Relaxed structures: B2NP

One point defect at a time was put into B2NP: B vacancy (3-fold site); P-on-B antisite (3-fold site). The perfect cell has 36 atoms. Its lattice was held, and the atoms relaxed.

A neutral B vacancy (3-fold site) in B2NP (P3m1), 36-atom cell, relaxed in PBE (Quantum ESPRESSO):
{"group": "R3", "cell": {"a": 8.69, "c": 14.613}, "sites": [["B", "3a", 0, 0, 0.2883], ["B", "3a", 0, 0, 0.625], ["B", "9b", 0.0163, 0.336, 0.2922], ["B", "9b", 0.032, 0.7342, 0.6195], ["B", "9b", 0.2121, 0.1084, 0.7644], ["B", "9b", 0.2148, 0.4478, 0.091], ["B", "9b", 0.2154, 0.4342, 0.7602], ["N", "9b", 0.1817, 0.3895, 0.6608], ["N", "9b", 0.1982, 0.4635, 0.9897], ["N", "9b", 0.2102, 0.1118, 0.6571], ["P", "3a", 0, 0, 0.145], ["P", "3a", 0, 0, 0.4883], ["P", "3a", 0, 0, 0.8369], ["P", "9b", 0.0012, 0.6748, 0.4868], ["P", "9b", 0.0024, 0.3339, 0.4903]]}

A neutral P-on-B antisite (3-fold site) in B2NP (P3m1), 36-atom cell, relaxed in PBE (Quantum ESPRESSO):
{"group": "R3m", "cell": {"a": 8.69, "c": 14.613}, "sites": [["B", "3a", 0, 0, 0.2853], ["B", "3a", 0, 0, 0.6214], ["B", "9b", 0.2165, 0.4329, 0.7653], ["B", "9b", 0.2207, 0.4414, 0.4317], ["B", "9b", 0.2212, 0.1106, 0.4288], ["B", "18c", 0.0158, 0.3473, 0.2885], ["N", "9b", 0.1979, 0.3958, 0.658], ["N", "9b", 0.2197, 0.1099, 0.3209], ["N", "9b", 0.222, 0.111, 0.6552], ["P", "3a", 0, 0, 0.1428], ["P", "3a", 0, 0, 0.4854], ["P", "3a", 0, 0, 0.8146], ["P", "3a", 0, 0, 0.9666], ["P", "18c", 0.0036, 0.3364, 0.1539]]}
